Relaxed structures: In3AlPAs3

In In3AlPAs3, every In atom was replaced by Ga or Sb. Each began in the structure of In3AlPAs3, and the atoms and the lattice relaxed within its symmetry.

In3AlPAs3 (R3m), relaxed in PBEsol (our DFT code):
{"group": "R3m", "cell": {"a": 4.193, "c": 41.097}, "sites": [["Al", "3a", 0, 0, 0.9379], ["As", "3a", 0, 0, 0.2537], ["As", "3a", 0, 0, 0.4997], ["As", "3a", 0, 0, 0.9975], ["In", "3a", 0, 0, 0.1894], ["In", "3a", 0, 0, 0.4358], ["In", "3a", 0, 0, 0.6871], ["P", "3a", 0, 0, 0.749]]}

In3AlPAs3 (R3m), relaxed in TM (VASP):
{"group": "R3m", "cell": {"a": 4.186, "c": 41.075}, "sites": [["Al", "3a", 0, 0, 0.9378], ["As", "3a", 0, 0, 0.254], ["As", "3a", 0, 0, 0.4997], ["As", "3a", 0, 0, 0.9972], ["In", "3a", 0, 0, 0.1897], ["In", "3a", 0, 0, 0.4358], ["In", "3a", 0, 0, 0.6869], ["P", "3a", 0, 0, 0.7488]]}

In3AlPAs3 (R3m), relaxed in r2SCAN0 (our DFT code):
{"group": "R3m", "cell": {"a": 4.177, "c": 41.07}, "sites": [["Al", "3a", 0, 0, 0.938], ["As", "3a", 0, 0, 0.2535], ["As", "3a", 0, 0, 0.4997], ["As", "3a", 0, 0, 0.9974], ["In", "3a", 0, 0, 0.1894], ["In", "3a", 0, 0, 0.4359], ["In", "3a", 0, 0, 0.6871], ["P", "3a", 0, 0, 0.7489]]}

Ga3AlPAs3 (R3m), relaxed in PBEsol (our DFT code):
{"group": "R3m", "cell": {"a": 3.966, "c": 38.858}, "sites": [["Al", "3a", 0, 0, 0.938], ["As", "3a", 0, 0, 0.0012], ["As", "3a", 0, 0, 0.2499], ["As", "3a", 0, 0, 0.4988], ["Ga", "3a", 0, 0, 0.1868], ["Ga", "3a", 0, 0, 0.4357], ["Ga", "3a", 0, 0, 0.6895], ["P", "3a", 0, 0, 0.7501]]}

Ga3AlPAs3 (R3m), relaxed in r2SCAN (our DFT code):
{"group": "R3m", "cell": {"a": 3.971, "c": 38.911}, "sites": [["Al", "3a", 0, 0, 0.9379], ["As", "3a", 0, 0, 0.0011], ["As", "3a", 0, 0, 0.25], ["As", "3a", 0, 0, 0.4989], ["Ga", "3a", 0, 0, 0.1869], ["Ga", "3a", 0, 0, 0.4358], ["Ga", "3a", 0, 0, 0.6894], ["P", "3a", 0, 0, 0.7501]]}

Ga3AlPAs3 (R3m), relaxed in TM (VASP):
{"group": "R3m", "cell": {"a": 3.956, "c": 38.752}, "sites": [["Al", "3a", 0, 0, 0.938], ["As", "3a", 0, 0, 0.0011], ["As", "3a", 0, 0, 0.25], ["As", "3a", 0, 0, 0.4988], ["Ga", "3a", 0, 0, 0.187], ["Ga", "3a", 0, 0, 0.4356], ["Ga", "3a", 0, 0, 0.6894], ["P", "3a", 0, 0, 0.7501]]}

Ga3AlPAs3 (R3m), relaxed in r2SCAN0 (our DFT code):
{"group": "R3m", "cell": {"a": 3.951, "c": 38.798}, "sites": [["Al", "3a", 0, 0, 0.938], ["As", "3a", 0, 0, 0.0011], ["As", "3a", 0, 0, 0.2499], ["As", "3a", 0, 0, 0.4988], ["Ga", "3a", 0, 0, 0.1869], ["Ga", "3a", 0, 0, 0.4359], ["Ga", "3a", 0, 0, 0.6894], ["P", "3a", 0, 0, 0.7501]]}

Sb3AlPAs3 (R3m), unstable to distortion according to a learned potential, relaxed in r2SCAN (our DFT code) (doubtful: it relaxed to a cell whose proportions differ from the given one's by over 8%):
{"group": "R3m", "cell": {"a": 3.892, "c": 60.466}, "sites": [["Al", "3a", 0, 0, 0.9423], ["As", "3a", 0, 0, 0.2643], ["As", "3a", 0, 0, 0.5052], ["As", "3a", 0, 0, 0.9855], ["P", "3a", 0, 0, 0.7454], ["Sb", "3a", 0, 0, 0.1963], ["Sb", "3a", 0, 0, 0.4346], ["Sb", "3a", 0, 0, 0.6763]]}

Sb3AlPAs3 (R3m), unstable to distortion according to a learned potential, relaxed in TM (VASP) (doubtful: it relaxed to a cell whose proportions differ from the given one's by over 8%):
{"group": "R3m", "cell": {"a": 3.834, "c": 58.585}, "sites": [["Al", "3a", 0, 0, 0.9419], ["As", "3a", 0, 0, 0.2621], ["As", "3a", 0, 0, 0.5046], ["As", "3a", 0, 0, 0.9858], ["P", "3a", 0, 0, 0.7451], ["Sb", "3a", 0, 0, 0.197], ["Sb", "3a", 0, 0, 0.4356], ["Sb", "3a", 0, 0, 0.6779]]}

Sb3AlPAs3 (R3m), unstable to distortion according to a learned potential, relaxed in LDA (CP2K):
{"group": "R3m", "cell": {"a": 3.883, "c": 51.828}, "sites": [["Al", "3a", 0, 0, 0.0612], ["As", "3a", 0, 0, 0.0125], ["As", "3a", 0, 0, 0.4984], ["As", "3a", 0, 0, 0.7427], ["P", "3a", 0, 0, 0.2534], ["Sb", "3a", 0, 0, 0.3179], ["Sb", "3a", 0, 0, 0.5606], ["Sb", "3a", 0, 0, 0.8033]]}

Ga3AlPAs3 (R3m), held on the lattice of In3AlPAs3, relaxed in PBEsol (our DFT code):
{"group": "R3m", "cell": {"a": 4.193, "c": 41.097}, "sites": [["Al", "3a", 0, 0, 0.938], ["As", "3a", 0, 0, 0.0012], ["As", "3a", 0, 0, 0.2502], ["As", "3a", 0, 0, 0.4989], ["Ga", "3a", 0, 0, 0.1869], ["Ga", "3a", 0, 0, 0.4357], ["Ga", "3a", 0, 0, 0.6894], ["P", "3a", 0, 0, 0.7497]]}

Ga3AlPAs3 (R3m), held on the lattice of In3AlPAs3, relaxed in r2SCAN (our DFT code):
{"group": "R3m", "cell": {"a": 4.205, "c": 41.26}, "sites": [["Al", "3a", 0, 0, 0.938], ["As", "3a", 0, 0, 0.0011], ["As", "3a", 0, 0, 0.2503], ["As", "3a", 0, 0, 0.499], ["Ga", "3a", 0, 0, 0.187], ["Ga", "3a", 0, 0, 0.4358], ["Ga", "3a", 0, 0, 0.6893], ["P", "3a", 0, 0, 0.7496]]}

Ga3AlPAs3 (R3m), held on the lattice of In3AlPAs3, relaxed in r2SCAN0 (our DFT code):
{"group": "R3m", "cell": {"a": 4.177, "c": 41.068}, "sites": [["Al", "3a", 0, 0, 0.9379], ["As", "3a", 0, 0, 0.0011], ["As", "3a", 0, 0, 0.2501], ["As", "3a", 0, 0, 0.499], ["Ga", "3a", 0, 0, 0.187], ["Ga", "3a", 0, 0, 0.4359], ["Ga", "3a", 0, 0, 0.6893], ["P", "3a", 0, 0, 0.7497]]}

Ga3AlPAs3 (R3m), held on the lattice of In3AlPAs3, relaxed in HSE06 (our DFT code):
{"group": "R3m", "cell": {"a": 4.203, "c": 41.299}, "sites": [["Al", "3a", 0, 0, 0.062], ["As", "3a", 0, 0, 0.501], ["As", "3a", 0, 0, 0.7497], ["As", "3a", 0, 0, 0.999], ["Ga", "3a", 0, 0, 0.3108], ["Ga", "3a", 0, 0, 0.5642], ["Ga", "3a", 0, 0, 0.813], ["P", "3a", 0, 0, 0.2504]]}
